Relaxed structures: RbBrF2

In RbBrF2, every Rb atom was replaced by Na, K or Cs. Each began in the structure of RbBrF2, and the atoms and the lattice relaxed within its symmetry.

RbBrF2 (P63/mmc), relaxed in LDA (our DFT code):
{"group": "P6_3/mmc", "cell": {"a": 4.422, "c": 11.558}, "sites": [["Br", "2c", "1/3", "2/3", 0.25], ["F", "4f", "1/3", "2/3", 0.0807], ["Rb", "2a", 0, 0, 0]]}

RbBrF2 (P63/mmc), relaxed in BEEF-vdW (VASP):
{"group": "P6_3/mmc", "cell": {"a": 4.644, "c": 12.58}, "sites": [["Br", "2c", "1/3", "2/3", 0.25], ["F", "4f", "1/3", "2/3", 0.0894], ["Rb", "2a", 0, 0, 0]]}

RbBrF2 (P63/mmc), relaxed in PBE0-1/3+SOC (our DFT code):
{"group": "P6_3/mmc", "cell": {"a": 4.567, "c": 12.24}, "sites": [["Br", "2c", "1/3", "2/3", 0.25], ["F", "4f", "1/3", "2/3", 0.0907], ["Rb", "2a", 0, 0, 0]]}

RbBrF2 (P63/mmc), relaxed in BLYP (SIESTA) (doubtful: it relaxed to a cell whose proportions differ from the given one's by over 8%):
{"group": "P6_3/mmc", "cell": {"a": 4.616, "c": 12.757}, "sites": [["Br", "2c", "1/3", "2/3", 0.25], ["F", "4f", "1/3", "2/3", 0.0889], ["Rb", "2a", 0, 0, 0]]}

NaBrF2 (P63/mmc), relaxed in LDA (our DFT code):
{"group": "P6_3/mmc", "cell": {"a": 3.647, "c": 11.604}, "sites": [["Br", "2c", "1/3", "2/3", 0.25], ["F", "4f", "1/3", "2/3", 0.08], ["Na", "2a", 0, 0, 0]]}

NaBrF2 (P63/mmc), relaxed in BEEF-vdW (VASP):
{"group": "P6_3/mmc", "cell": {"a": 3.84, "c": 12.203}, "sites": [["Br", "2c", "1/3", "2/3", 0.25], ["F", "4f", "1/3", "2/3", 0.0832], ["Na", "2a", 0, 0, 0]]}

NaBrF2 (P63/mmc), relaxed in HSE06 (our DFT code):
{"group": "P6_3/mmc", "cell": {"a": 3.801, "c": 11.882}, "sites": [["Br", "2c", "1/3", "2/3", 0.25], ["F", "4f", "1/3", "2/3", 0.0839], ["Na", "2a", 0, 0, 0]]}

NaBrF2 (P63/mmc), relaxed in PBE0-1/3+SOC (our DFT code):
{"group": "P6_3/mmc", "cell": {"a": 3.776, "c": 11.875}, "sites": [["Br", "2c", "1/3", "2/3", 0.25], ["F", "4f", "1/3", "2/3", 0.0846], ["Na", "2a", 0, 0, 0]]}

NaBrF2 (P63/mmc), relaxed in BLYP (SIESTA):
{"group": "P6_3/mmc", "cell": {"a": 3.875, "c": 12.228}, "sites": [["Br", "2c", "1/3", "2/3", 0.25], ["F", "4f", "1/3", "2/3", 0.0809], ["Na", "2a", 0, 0, 0]]}

KBrF2 (P63/mmc), relaxed in BEEF-vdW (VASP):
{"group": "P6_3/mmc", "cell": {"a": 4.381, "c": 12.493}, "sites": [["Br", "2c", "1/3", "2/3", 0.25], ["F", "4f", "1/3", "2/3", 0.088], ["K", "2a", 0, 0, 0]]}

KBrF2 (P63/mmc), relaxed in HSE06 (our DFT code):
{"group": "P6_3/mmc", "cell": {"a": 4.326, "c": 12.155}, "sites": [["Br", "2c", "1/3", "2/3", 0.25], ["F", "4f", "1/3", "2/3", 0.0885], ["K", "2a", 0, 0, 0]]}

KBrF2 (P63/mmc), relaxed in PBE0-1/3+SOC (our DFT code):
{"group": "P6_3/mmc", "cell": {"a": 4.302, "c": 12.15}, "sites": [["Br", "2c", "1/3", "2/3", 0.25], ["F", "4f", "1/3", "2/3", 0.0892], ["K", "2a", 0, 0, 0]]}

KBrF2 (P63/mmc), relaxed in BLYP (SIESTA):
{"group": "P6_3/mmc", "cell": {"a": 4.368, "c": 12.562}, "sites": [["Br", "2c", "1/3", "2/3", 0.25], ["F", "4f", "1/3", "2/3", 0.0862], ["K", "2a", 0, 0, 0]]}

CsBrF2 (P63/mmc), relaxed in LDA (our DFT code):
{"group": "P6_3/mmc", "cell": {"a": 4.793, "c": 11.15}, "sites": [["Br", "2c", "1/3", "2/3", 0.25], ["Cs", "2a", 0, 0, 0], ["F", "4f", "1/3", "2/3", 0.0749]]}

CsBrF2 (P63/mmc), relaxed in PBE0-1/3+SOC (our DFT code):
{"group": "P6_3/mmc", "cell": {"a": 4.899, "c": 12.325}, "sites": [["Br", "2c", "1/3", "2/3", 0.25], ["Cs", "2a", 0, 0, 0], ["F", "4f", "1/3", "2/3", 0.092]]}

CsBrF2 (P63/mmc), relaxed in BLYP (SIESTA) (doubtful: it relaxed to a cell whose proportions differ from the given one's by over 8%):
{"group": "P6_3/mmc", "cell": {"a": 4.913, "c": 12.907}, "sites": [["Br", "2c", "1/3", "2/3", 0.25], ["Cs", "2a", 0, 0, 0], ["F", "4f", "1/3", "2/3", 0.0909]]}

KBrF2 (P63/mmc), held on the lattice of RbBrF2, relaxed in r2SCAN (our DFT code):
{"group": "P6_3/mmc", "cell": {"a": 4.609, "c": 11.752}, "sites": [["Br", "2c", "1/3", "2/3", 0.25], ["F", "4f", "1/3", "2/3", 0.0809], ["K", "2a", 0, 0, 0]]}

KBrF2 (P63/mmc), held on the lattice of RbBrF2, relaxed in PBEsol (VASP):
{"group": "P6_3/mmc", "cell": {"a": 4.544, "c": 12.014}, "sites": [["Br", "2c", "1/3", "2/3", 0.25], ["F", "4f", "1/3", "2/3", 0.0844], ["K", "2a", 0, 0, 0]]}

KBrF2 (P63/mmc), held on the lattice of RbBrF2, relaxed in LDA (our DFT code):
{"group": "P6_3/mmc", "cell": {"a": 4.42, "c": 11.572}, "sites": [["Br", "2c", "1/3", "2/3", 0.25], ["F", "4f", "1/3", "2/3", 0.0798], ["K", "2a", 0, 0, 0]]}

KBrF2 (P63/mmc), held on the lattice of RbBrF2, relaxed in BEEF-vdW (VASP):
{"group": "P6_3/mmc", "cell": {"a": 4.643, "c": 12.585}, "sites": [["Br", "2c", "1/3", "2/3", 0.25], ["F", "4f", "1/3", "2/3", 0.0882], ["K", "2a", 0, 0, 0]]}

KBrF2 (P63/mmc), held on the lattice of RbBrF2, relaxed in HSE06 (our DFT code):
{"group": "P6_3/mmc", "cell": {"a": 4.594, "c": 12.241}, "sites": [["Br", "2c", "1/3", "2/3", 0.25], ["F", "4f", "1/3", "2/3", 0.0891], ["K", "2a", 0, 0, 0]]}

KBrF2 (P63/mmc), held on the lattice of RbBrF2, relaxed in PBE0-1/3+SOC (our DFT code):
{"group": "P6_3/mmc", "cell": {"a": 4.567, "c": 12.24}, "sites": [["Br", "2c", "1/3", "2/3", 0.25], ["F", "4f", "1/3", "2/3", 0.0899], ["K", "2a", 0, 0, 0]]}

KBrF2 (P63/mmc), held on the lattice of RbBrF2, relaxed in BLYP (SIESTA) (doubtful: it relaxed to a cell whose proportions differ from the given one's by over 8%):
{"group": "P6_3/mmc", "cell": {"a": 4.616, "c": 12.757}, "sites": [["Br", "2c", "1/3", "2/3", 0.25], ["F", "4f", "1/3", "2/3", 0.0877], ["K", "2a", 0, 0, 0]]}
